Relaxed structures: Zr2InC

Biaxial strain was applied to Zr2InC in the (0001) plane. Positive strain is tensile. Indices refer to the conventional cell of the ordered crystal (P63/mmc). The atoms and the rest of the lattice relaxed, so that the only stress is the imposed one.

Zr2InC (P63/mmc), relaxed in LDA (SIESTA):
{"group": "P6_3/mmc", "cell": {"a": 3.311, "c": 14.81}, "sites": [["C", "2a", 0, 0, 0], ["In", "2d", "1/3", "2/3", 0.75], ["Zr", "4f", "1/3", "2/3", 0.0829]]}

Zr2InC (P63/mmc), -3% biaxial strain in the (0001) plane, relaxed in r2SCAN (VASP):
{"group": "P6_3/mmc", "cell": {"a": 3.263, "c": 15.284}, "sites": [["C", "2a", 0, 0, 0], ["In", "2d", "1/3", "2/3", 0.75], ["Zr", "4f", "1/3", "2/3", 0.0827]]}

Zr2InC (P63/mmc), -3% biaxial strain in the (0001) plane, relaxed in PBEsol (GPAW):
{"group": "P6_3/mmc", "cell": {"a": 3.225, "c": 15.155}, "sites": [["C", "2a", 0, 0, 0], ["In", "2d", "1/3", "2/3", 0.75], ["Zr", "4f", "1/3", "2/3", 0.0829]]}

Zr2InC (P63/mmc), -3% biaxial strain in the (0001) plane, relaxed in LDA (SIESTA):
{"group": "P6_3/mmc", "cell": {"a": 3.211, "c": 15.095}, "sites": [["C", "2a", 0, 0, 0], ["In", "2d", "1/3", "2/3", 0.75], ["Zr", "4f", "1/3", "2/3", 0.0833]]}

Zr2InC (P63/mmc), -1.5% biaxial strain in the (0001) plane, relaxed in r2SCAN (VASP):
{"group": "P6_3/mmc", "cell": {"a": 3.313, "c": 15.158}, "sites": [["C", "2a", 0, 0, 0], ["In", "2d", "1/3", "2/3", 0.75], ["Zr", "4f", "1/3", "2/3", 0.0825]]}

Zr2InC (P63/mmc), -1.5% biaxial strain in the (0001) plane, relaxed in PBEsol (GPAW):
{"group": "P6_3/mmc", "cell": {"a": 3.275, "c": 15.021}, "sites": [["C", "2a", 0, 0, 0], ["In", "2d", "1/3", "2/3", 0.75], ["Zr", "4f", "1/3", "2/3", 0.0827]]}

Zr2InC (P63/mmc), -1.5% biaxial strain in the (0001) plane, relaxed in LDA (SIESTA):
{"group": "P6_3/mmc", "cell": {"a": 3.261, "c": 14.945}, "sites": [["C", "2a", 0, 0, 0], ["In", "2d", "1/3", "2/3", 0.75], ["Zr", "4f", "1/3", "2/3", 0.0831]]}

Zr2InC (P63/mmc), +1.5% biaxial strain in the (0001) plane, relaxed in r2SCAN (VASP):
{"group": "P6_3/mmc", "cell": {"a": 3.414, "c": 14.921}, "sites": [["C", "2a", 0, 0, 0], ["In", "2d", "1/3", "2/3", 0.75], ["Zr", "4f", "1/3", "2/3", 0.0822]]}

Zr2InC (P63/mmc), +1.5% biaxial strain in the (0001) plane, relaxed in PBEsol (GPAW):
{"group": "P6_3/mmc", "cell": {"a": 3.374, "c": 14.771}, "sites": [["C", "2a", 0, 0, 0], ["In", "2d", "1/3", "2/3", 0.75], ["Zr", "4f", "1/3", "2/3", 0.0824]]}

Zr2InC (P63/mmc), +1.5% biaxial strain in the (0001) plane, relaxed in LDA (SIESTA):
{"group": "P6_3/mmc", "cell": {"a": 3.36, "c": 14.682}, "sites": [["C", "2a", 0, 0, 0], ["In", "2d", "1/3", "2/3", 0.75], ["Zr", "4f", "1/3", "2/3", 0.0828]]}

Zr2InC (P63/mmc), +3% biaxial strain in the (0001) plane, relaxed in r2SCAN (VASP):
{"group": "P6_3/mmc", "cell": {"a": 3.465, "c": 14.806}, "sites": [["C", "2a", 0, 0, 0], ["In", "2d", "1/3", "2/3", 0.75], ["Zr", "4f", "1/3", "2/3", 0.0821]]}

Zr2InC (P63/mmc), +3% biaxial strain in the (0001) plane, relaxed in PBEsol (GPAW):
{"group": "P6_3/mmc", "cell": {"a": 3.424, "c": 14.65}, "sites": [["C", "2a", 0, 0, 0], ["In", "2d", "1/3", "2/3", 0.75], ["Zr", "4f", "1/3", "2/3", 0.0823]]}

Zr2InC (P63/mmc), +3% biaxial strain in the (0001) plane, relaxed in LDA (SIESTA):
{"group": "P6_3/mmc", "cell": {"a": 3.41, "c": 14.557}, "sites": [["C", "2a", 0, 0, 0], ["In", "2d", "1/3", "2/3", 0.75], ["Zr", "4f", "1/3", "2/3", 0.0827]]}

Zr2InC (P63/mmc), +3% biaxial strain in the (0001) plane, other dimensions held, relaxed in r2SCAN (VASP):
{"group": "P6_3/mmc", "cell": {"a": 3.465, "c": 15.038}, "sites": [["C", "2a", 0, 0, 0], ["In", "2d", "1/3", "2/3", 0.75], ["Zr", "4f", "1/3", "2/3", 0.0813]]}

Zr2InC (P63/mmc), +3% biaxial strain in the (0001) plane, other dimensions held, relaxed in PBEsol (GPAW):
{"group": "P6_3/mmc", "cell": {"a": 3.424, "c": 14.894}, "sites": [["C", "2a", 0, 0, 0], ["In", "2d", "1/3", "2/3", 0.75], ["Zr", "4f", "1/3", "2/3", 0.0814]]}

Zr2InC (P63/mmc), +3% biaxial strain in the (0001) plane, other dimensions held, relaxed in LDA (SIESTA):
{"group": "P6_3/mmc", "cell": {"a": 3.41, "c": 14.809}, "sites": [["C", "2a", 0, 0, 0], ["In", "2d", "1/3", "2/3", 0.75], ["Zr", "4f", "1/3", "2/3", 0.0818]]}
